Relaxed structures: Hf2ZrO6

In Hf2ZrO6 at 4 GPa, every Zr atom was replaced by Ti or Sn. Each began in the structure of Hf2ZrO6, and the atoms and the lattice relaxed at 4 GPa within its symmetry.

Hf2TiO6 (I4/mmm), at 4 GPa, relaxed in r2SCAN (VASP):
{"group": "I4/mmm", "cell": {"a": 3.494, "c": 14.821}, "sites": [["Hf", "4e", 0, 0, 0.1649], ["O", "4d", 0, 0.5, 0.25], ["O", "8g", 0, 0.5, 0.0803], ["Ti", "2b", 0, 0, 0.5]]}

Hf2SnO6 (I4/mmm), at 4 GPa, relaxed in r2SCAN (VASP):
{"group": "I4/mmm", "cell": {"a": 3.554, "c": 15.079}, "sites": [["Hf", "4e", 0, 0, 0.1673], ["O", "4d", 0, 0.5, 0.25], ["O", "8g", 0, 0.5, 0.0839], ["Sn", "2b", 0, 0, 0.5]]}

Hf2SnO6 (I4/mmm), at 4 GPa, relaxed in PBEsol (VASP):
{"group": "I4/mmm", "cell": {"a": 3.55, "c": 15.056}, "sites": [["Hf", "4e", 0, 0, 0.1675], ["O", "4d", 0, 0.5, 0.25], ["O", "8g", 0, 0.5, 0.0843], ["Sn", "2b", 0, 0, 0.5]]}
